Relaxed structures: In5Ga2P5As2

One point defect at a time was put into In5Ga2P5As2: Ga vacancy (next to 4 P); In vacancy (site 3 of 5); In vacancy (site 4 of 5). The perfect cell has 28 atoms. Its lattice was held, and the atoms relaxed.

A neutral Ga vacancy (next to 4 P) in In5Ga2P5As2 (Imm2), 28-atom cell, relaxed in r2SCAN:
27
Lattice="-4.1148 4.1218 0 -4.1148 -4.1218 0 -2.0574 -2.0609 20.5076" pbc="T T T"
P -6.168 0 1.122
P -2.061 0 1.122
In -6.172 -2.061 2.604
In -2.057 -2.061 2.604
P -4.115 -2.061 4.155
P -4.115 2.061 4.155
In -4.115 0 5.647
In -4.115 -4.122 5.653
P -6.17 -0.001 7.182
P -2.059 0.001 7.182
In -6.172 -2.061 8.686
In -2.057 -2.061 8.683
As -8.231 -2.06 10.311
As -4.113 -2.062 10.311
In -4.115 -4.122 11.92
In -4.115 0 11.918
As -6.172 -4.118 13.548
As -6.172 -0.004 13.548
Ga -6.172 -2.061 14.947
Ga -2.057 -2.061 14.93
P -8.236 -2.061 16.214
P -4.109 -2.061 16.214
In -4.115 -4.122 17.773
In -4.115 0 17.774
P -6.172 -4.062 19.24
P -6.172 -0.06 19.24
Ga -6.172 -2.061 20.485

A neutral Ga vacancy (next to 4 P) in In5Ga2P5As2 (Imm2), 28-atom cell, relaxed in PBEsol:
27
Lattice="-4.1012 4.1084 0 -4.1012 -4.1084 0 -2.0506 -2.0542 20.4" pbc="T T T"
P -6.224 -0.001 1.014
P -1.978 0.001 1.014
In -6.152 -2.054 2.522
In -2.051 -2.054 2.52
P -4.101 -2.041 4.072
P -4.102 2.041 4.072
In -4.101 -4.108 5.56
In -4.101 0 5.583
P -6.157 0 7.108
P -2.045 0 7.108
In -6.152 -2.054 8.615
In -2.051 -2.054 8.616
As -8.202 -2.055 10.253
As -4.102 -2.053 10.253
In -4.101 -4.108 11.87
In -4.101 0 11.872
As -6.151 -4.11 13.51
As -6.152 0.002 13.51
Ga -6.152 -2.054 14.91
Ga -2.051 -2.054 14.918
P -8.194 -2.054 16.195
P -4.11 -2.054 16.195
In -4.101 -4.108 17.757
In -4.101 0 17.755
P -6.153 -4.143 19.245
P -6.151 0.035 19.245
Ga -6.152 -2.054 20.368

A neutral In vacancy (site 3 of 5) in In5Ga2P5As2 (Imm2), 28-atom cell, relaxed in r2SCAN:
27
Lattice="-4.1148 4.1218 0 -4.1148 -4.1218 0 -2.0574 -2.0609 20.5076" pbc="T T T"
P -6.151 0.002 1.279
P -2.038 0.005 1.276
In -6.108 -2.059 2.819
In -6.043 2.065 2.808
P -3.993 -2.059 4.274
P -4.005 2.064 4.373
In -3.894 -0.068 5.87
In -8.008 0.072 5.871
P -5.948 -0.189 7.423
P -1.834 0.194 7.421
In -5.297 2.064 8.277
As -5.296 -2.054 10
As -7.786 -2.054 10.429
In -4.393 -3.949 11.796
In -4.394 -0.159 11.796
As -6.42 -4.19 13.453
As -6.42 0.08 13.455
Ga -6.368 -2.056 14.788
Ga -2.197 -2.054 14.901
P -4.28 -2.055 16.125
P -8.355 -2.056 16.16
In -4.176 -4.105 17.674
In -4.182 -0.007 17.675
P -6.218 -4.123 19.194
P -6.219 0.009 19.204
Ga -6.171 -6.172 20.498
Ga -6.176 -2.064 20.492

A neutral In vacancy (site 3 of 5) in In5Ga2P5As2 (Imm2), 28-atom cell, relaxed in PBEsol:
27
Lattice="-4.1012 4.1084 0 -4.1012 -4.1084 0 -2.0506 -2.0542 20.4" pbc="T T T"
Ga -4.095 -4.097 0.004
P -6.13 0 1.3
P -2.031 0.009 1.294
In -6.094 -2.052 2.843
In -6.034 2.06 2.821
P -3.984 -2.051 4.3
P -4.008 2.059 4.394
In -3.895 -0.058 5.887
In -7.995 0.065 5.888
P -5.944 -0.227 7.455
P -1.843 0.235 7.453
In -5.312 2.058 8.25
As -5.321 -2.049 9.789
As -7.772 -2.049 10.361
In -4.36 -3.883 11.672
In -4.361 -0.215 11.672
As -6.381 -4.175 13.334
As -6.381 0.076 13.336
Ga -6.336 -2.051 14.681
Ga -2.162 -2.049 14.794
P -4.249 -2.049 16.015
P -8.31 -2.05 16.066
In -4.154 -4.087 17.573
In -4.161 -0.012 17.575
P -6.191 -4.109 19.096
P -6.193 0.009 19.107
Ga -6.153 -2.057 20.398

A neutral In vacancy (site 4 of 5) in In5Ga2P5As2 (Imm2), 28-atom cell, relaxed in r2SCAN:
27
Lattice="-4.1148 4.1218 0 -4.1148 -4.1218 0 -2.0574 -2.0609 20.5076" pbc="T T T"
Ga -4.115 0 0.001
P -6.171 0 1.273
P -2.058 0 1.273
In -6.172 -2.061 2.838
In -2.057 -2.061 2.838
P -4.115 -2.097 4.31
P -4.115 2.097 4.31
In -4.115 0 5.764
P -6.288 0 7.095
P -1.941 0 7.095
In -6.172 -2.061 8.561
In -2.057 -2.061 8.56
As -4.115 -2.044 10.239
As -4.115 2.044 10.239
In -4.115 -4.122 11.825
In -4.115 0 11.857
As -6.164 -4.122 13.482
As -6.181 0 13.482
Ga -6.172 -2.061 14.868
Ga -2.057 -2.061 14.868
P -8.23 -2.062 16.162
P -4.115 -2.06 16.162
In -4.115 -4.122 17.69
In -4.115 0 17.692
P -6.172 -4.12 19.208
P -6.173 -0.002 19.208
Ga -2.057 -2.061 20.504

A neutral In vacancy (site 4 of 5) in In5Ga2P5As2 (Imm2), 28-atom cell, relaxed in PBEsol:
27
Lattice="-4.1012 4.1084 0 -4.1012 -4.1084 0 -2.0506 -2.0542 20.4" pbc="T T T"
Ga -4.101 0 0.046
Ga -4.101 -4.108 0.062
P -6.138 0 1.337
P -2.064 0 1.337
In -6.152 -2.054 2.905
In -2.051 -2.054 2.905
P -4.101 -2.193 4.395
P -4.101 2.193 4.395
In -4.101 0 5.7
P -6.333 0 6.943
P -1.869 0 6.943
In -6.152 -2.054 8.425
In -2.051 -2.054 8.426
As -4.101 -2.023 10.111
As -4.101 2.023 10.111
In -4.101 -4.108 11.696
In -4.101 0 11.761
As -6.134 -4.109 13.38
As -6.169 0 13.38
Ga -6.152 -2.054 14.781
Ga -2.051 -2.054 14.782
P -8.202 -2.057 16.085
P -4.102 -2.052 16.085
In -4.101 -4.108 17.619
In -4.101 0 17.624
P -6.151 -4.111 19.146
P -6.153 0.003 19.146
